Crystal record: MnFeC2O6 (R-3)

This crystal was built from FeCO3 (R-3c) by making a 1 + 1 superlattice of Fe and Mn (0001) planes.

Our DFT code relaxed the cell in PBEsol, with our DFT code's soft PAW datasets, plane waves to 420 eV, Gaussian smearing of 0.1 eV. A copy was also relaxed with the machine-learned potential CHGNet 0.3.0.

Computing times, on virtual CPUs of a shared Intel Xeon (Granite Rapids) server
Method | k-points | One run
PBEsol (our DFT code) | 6×6×6 | 69 s on 1 CPU
r2SCAN (VASP) | 6×6×6 | not given
HSE06 (VASP) | 3×3×3 | not given
CHGNet 0.3.0 | n/a | under 1 s on 1 CPU
One run is the wall time to compute the 10-atom cell from scratch, at fixed geometry with those k-points, plus any analysis of its bands, orbitals and charges, which differs between methods.

PBEsol often misses the gap of magnetic compounds like this one. The formation energy's elemental references include diamond-cubic C and antiferromagnetic fcc Mn. Bulk MnFeC2O6 (1 + 1 superlattice) was computed with parallel spins. At its relaxed geometry under PBEsol, the lower of two antiparallel starts ends about 40 meV per magnetic atom lower, so the moment, gap and stability given are not the ground state's.

The crystal is trigonal (R-3). Its primitive cell in extended XYZ format, in Å:
10
Lattice="4.714 0 0 -2.357 4.0824 0 -2.357 1.3608 5.0702" pbc="T T T"
C -2.357 4.082 3.769
C 2.357 1.361 1.301
O 1.066 4.061 3.775
O 0.627 1.129 3.775
O 1.693 2.468 1.295
O -1.693 2.975 3.775
O -1.066 1.382 1.295
O -0.627 4.314 1.295
Mn 0 0 0
Fe 0 2.722 2.535

Property | Method and value
Formation energy (eV/atom) | PBEsol gives −1.323
Spin moment per atom (μB) | PBEsol gives 0.90
Volume per atom (Å³) | PBEsol gives 9.76, CHGNet 0.3.0 gives 10.49
Bulk modulus (GPa) | PBEsol gives 118, CHGNet 0.3.0 gives 78
Shear modulus (GPa) | PBEsol gives 28, CHGNet 0.3.0 gives 22
Debye temperature from elasticity (K) | PBEsol gives 421, CHGNet 0.3.0 gives 376

It has no band gap in PBEsol.

At 0 K, PBEsol finds no imaginary vibration at the zone centre.